Crystal record: NbMo5 (Cmmm)

The starting structure is that of Mo (Im-3m), with 1/6 of the Mo replaced by Nb in one ordered arrangement.

Structure relaxed by LDA in the program Quantum ESPRESSO. Relaxed separately: the machine-learned potential PET-OMAD-S.

Computing times, on virtual CPUs of a shared server
Method | k-points | One run
LDA (Quantum ESPRESSO) | 13×9×13 | 2.4 min on 8 CPUs
PET-OMAD-S | n/a | under 1 s on 1 CPU
One run is the wall time to compute the 6-atom cell from scratch, at fixed geometry with those k-points, plus any analysis of its bands, orbitals and charges, which differs between methods.

The density of states is a broadened average over interpolated bands, and can be 20% or more from the value at the Fermi level itself.

data_NbMo5
_symmetry_space_group_name_H-M 'Cmmm'
_symmetry_Int_Tables_number 65
_cell_length_a 3.131
_cell_length_b 13.295
_cell_length_c 4.426
_cell_angle_alpha 90
_cell_angle_beta 90
_cell_angle_gamma 90
loop_
_atom_site_label
_atom_site_fract_x
_atom_site_fract_y
_atom_site_fract_z
Nb1 0 0.5 0.5
Mo1 0 0.3328 0
Mo2 0 0 0
Mo3 0 0.1692 0.5

Method | Formation energy (eV/atom) | Volume per atom (Å³) | Bulk modulus (GPa) | Density of states at E_F (states/eV per atom)
LDA | −0.065 | 15.35 | n/a | 0.53
PET-OMAD-S | −0.050 | 15.65 | 241 | n/a

It has no band gap in LDA, and the states at the Fermi level are mainly Mo d.

At 0 K, PET-OMAD-S finds no imaginary vibration in a supercell of 24 atoms.